Relaxed structures: NaN3

In NaN3, every N atom was replaced by P or As. Each began in the structure of NaN3, and the atoms and the lattice relaxed within its symmetry.

NaP3 (R-3m), relaxed in LDA (VASP):
{"group": "R-3m", "cell": {"a": 4.882, "c": 16.643}, "sites": [["Na", "3a", 0, 0, 0], ["P", "3b", 0, 0, 0.5], ["P", "6c", 0, 0, 0.3813]]}

NaAs3 (R-3m), unstable to distortion according to a learned potential, relaxed in LDA (VASP):
{"group": "R-3m", "cell": {"a": 5.024, "c": 17.224}, "sites": [["As", "3b", 0, 0, 0.5], ["As", "6c", 0, 0, 0.3698], ["Na", "3a", 0, 0, 0]]}
